Relaxed structures: BaSc2Pt2

One point defect at a time was put into BaSc2Pt2: Sc vacancy; Sc-on-Ba antisite; Sc-on-Pt antisite. The perfect cell has 25 atoms. Its lattice was held, and the atoms relaxed.

BaSc2Pt2 (I4/mmm), relaxed in r2SCAN:
{"group": "I4/mmm", "cell": {"a": 4.542, "c": 11.836}, "sites": [["Ba", "2a", 0, 0, 0], ["Pt", "4e", 0, 0, 0.3778], ["Sc", "4d", 0, 0.5, 0.25]]}

BaSc2Pt2 (I4/mmm), relaxed in PBEsol:
{"group": "I4/mmm", "cell": {"a": 4.506, "c": 11.589}, "sites": [["Ba", "2a", 0, 0, 0], ["Pt", "4e", 0, 0, 0.3793], ["Sc", "4d", 0, 0.5, 0.25]]}

A neutral Sc vacancy in BaSc2Pt2 (I4/mmm), 25-atom cell, relaxed in r2SCAN:
{"group": "I-4", "cell": {"a": 10.155, "c": 11.836}, "sites": [["Ba", "2a", 0, 0, 0], ["Ba", "8g", 0.0971, 0.3089, 0.5037], ["Pt", "4e", 0, 0, 0.3786], ["Pt", "8g", 0.1072, 0.2809, 0.8887], ["Pt", "8g", 0.1093, 0.2972, 0.1278], ["Sc", "2c", 0, 0.5, 0.25], ["Sc", "8g", 0.0927, 0.8042, 0.248], ["Sc", "8g", 0.097, 0.783, 0.746]]}

A neutral Sc vacancy in BaSc2Pt2 (I4/mmm), 25-atom cell, relaxed in PBEsol:
{"group": "I-4", "cell": {"a": 10.077, "c": 11.589}, "sites": [["Ba", "2a", 0, 0, 0], ["Ba", "8g", 0.0975, 0.3097, 0.5039], ["Pt", "4e", 0, 0, 0.3806], ["Pt", "8g", 0.1067, 0.2814, 0.8893], ["Pt", "8g", 0.1089, 0.297, 0.1265], ["Sc", "2c", 0, 0.5, 0.25], ["Sc", "8g", 0.0931, 0.804, 0.2484], ["Sc", "8g", 0.0968, 0.784, 0.7455]]}

A neutral Sc-on-Ba antisite in BaSc2Pt2 (I4/mmm), 25-atom cell, relaxed in r2SCAN:
{"group": "I4/m", "cell": {"a": 10.155, "c": 11.836}, "sites": [["Ba", "8h", 0.1018, 0.3004, 0.5], ["Pt", "4e", 0, 0, 0.3782], ["Pt", "16i", 0.0984, 0.295, 0.1198], ["Sc", "2a", 0, 0, 0], ["Sc", "4d", 0, 0.5, 0.25], ["Sc", "16i", 0.0978, 0.8031, 0.2443]]}

A neutral Sc-on-Ba antisite in BaSc2Pt2 (I4/mmm), 25-atom cell, relaxed in PBEsol:
{"group": "I4/m", "cell": {"a": 10.077, "c": 11.589}, "sites": [["Ba", "8h", 0.102, 0.3007, 0.5], ["Pt", "4e", 0, 0, 0.3798], ["Pt", "16i", 0.0985, 0.2951, 0.1188], ["Sc", "2a", 0, 0, 0], ["Sc", "4d", 0, 0.5, 0.25], ["Sc", "16i", 0.0981, 0.8027, 0.2455]]}

A neutral Sc-on-Pt antisite in BaSc2Pt2 (I4/mmm), 25-atom cell, relaxed in r2SCAN:
{"group": "I4", "cell": {"a": 10.155, "c": 11.836}, "sites": [["Ba", "2a", 0, 0, 0.5931], ["Ba", "8c", 0.1034, 0.3103, 0.1012], ["Pt", "2a", 0, 0, 0.245], ["Pt", "8c", 0.1016, 0.3029, 0.7155], ["Pt", "8c", 0.1034, 0.3053, 0.4761], ["Sc", "2a", 0, 0, 0.0231], ["Sc", "4b", 0, 0.5, 0.3482], ["Sc", "8c", 0.0981, 0.7983, 0.8404], ["Sc", "8c", 0.1022, 0.7962, 0.3523]]}

A neutral Sc-on-Pt antisite in BaSc2Pt2 (I4/mmm), 25-atom cell, relaxed in PBEsol:
{"group": "I4", "cell": {"a": 10.077, "c": 11.589}, "sites": [["Ba", "2a", 0, 0, 0.5937], ["Ba", "8c", 0.1028, 0.3093, 0.1019], ["Pt", "2a", 0, 0, 0.2439], ["Pt", "8c", 0.1018, 0.3028, 0.7144], ["Pt", "8c", 0.1035, 0.305, 0.4771], ["Sc", "2a", 0, 0, 0.0205], ["Sc", "4b", 0, 0.5, 0.3477], ["Sc", "8c", 0.0981, 0.7981, 0.8403], ["Sc", "8c", 0.1024, 0.7956, 0.3529]]}
